Relaxed structures: K2PdO2

In K2PdO2, every Pd atom was replaced by Mg or Zn. Each began in the structure of K2PdO2, and the atoms and the lattice relaxed within its symmetry.

K2PdO2 (Immm), relaxed in PBEsol+U (Quantum ESPRESSO):
{"group": "Immm", "cell": {"a": 3.151, "b": 5.255, "c": 10.16}, "sites": [["K", "4i", 0, 0, 0.3288], ["O", "4j", 0, 0.5, 0.3709], ["Pd", "2a", 0, 0, 0]]}

K2PdO2 (Immm), relaxed in SCAN (VASP):
{"group": "Immm", "cell": {"a": 3.137, "b": 5.279, "c": 10.269}, "sites": [["K", "4i", 0, 0, 0.3297], ["O", "4j", 0, 0.5, 0.3715], ["Pd", "2a", 0, 0, 0]]}

K2PdO2 (Immm), relaxed in PBE (SIESTA):
{"group": "Immm", "cell": {"a": 3.207, "b": 5.346, "c": 10.414}, "sites": [["K", "4i", 0, 0, 0.3284], ["O", "4j", 0, 0.5, 0.372], ["Pd", "2a", 0, 0, 0]]}

K2MgO2 (Immm), unstable to distortion according to a learned potential, relaxed in SCAN (VASP):
{"group": "Immm", "cell": {"a": 3.072, "b": 5.236, "c": 11.088}, "sites": [["K", "4i", 0, 0, 0.3095], ["Mg", "2a", 0, 0, 0], ["O", "4j", 0, 0.5, 0.3779]]}

K2MgO2 (Immm), unstable to distortion according to a learned potential, relaxed in PBE (SIESTA):
{"group": "Immm", "cell": {"a": 3.155, "b": 5.336, "c": 11.203}, "sites": [["K", "4i", 0, 0, 0.3097], ["Mg", "2a", 0, 0, 0], ["O", "4j", 0, 0.5, 0.3761]]}

K2ZnO2 (Immm), unstable to distortion according to a learned potential, relaxed in PBEsol+U (Quantum ESPRESSO):
{"group": "Immm", "cell": {"a": 3.094, "b": 5.228, "c": 10.675}, "sites": [["K", "4i", 0, 0, 0.3181], ["O", "4j", 0, 0.5, 0.3735], ["Zn", "2a", 0, 0, 0]]}

K2ZnO2 (Immm), unstable to distortion according to a learned potential, relaxed in SCAN (VASP):
{"group": "Immm", "cell": {"a": 3.083, "b": 5.241, "c": 10.766}, "sites": [["K", "4i", 0, 0, 0.318], ["O", "4j", 0, 0.5, 0.3752], ["Zn", "2a", 0, 0, 0]]}

K2ZnO2 (Immm), unstable to distortion according to a learned potential, relaxed in PBE (SIESTA):
{"group": "Immm", "cell": {"a": 3.147, "b": 5.309, "c": 10.887}, "sites": [["K", "4i", 0, 0, 0.3179], ["O", "4j", 0, 0.5, 0.3741], ["Zn", "2a", 0, 0, 0]]}

K2MgO2 (Immm), held on the lattice of K2PdO2, relaxed in PBEsol (VASP):
{"group": "Immm", "cell": {"a": 3.146, "b": 5.274, "c": 10.18}, "sites": [["K", "4i", 0, 0, 0.3212], ["Mg", "2a", 0, 0, 0], ["O", "4j", 0, 0.5, 0.3703]]}

K2MgO2 (Immm), held on the lattice of K2PdO2, relaxed in SCAN (VASP):
{"group": "Immm", "cell": {"a": 3.137, "b": 5.279, "c": 10.268}, "sites": [["K", "4i", 0, 0, 0.3205], ["Mg", "2a", 0, 0, 0], ["O", "4j", 0, 0.5, 0.372]]}

K2MgO2 (Immm), held on the lattice of K2PdO2, relaxed in PBE (SIESTA):
{"group": "Immm", "cell": {"a": 3.207, "b": 5.346, "c": 10.412}, "sites": [["K", "4i", 0, 0, 0.3194], ["Mg", "2a", 0, 0, 0], ["O", "4j", 0, 0.5, 0.3707]]}
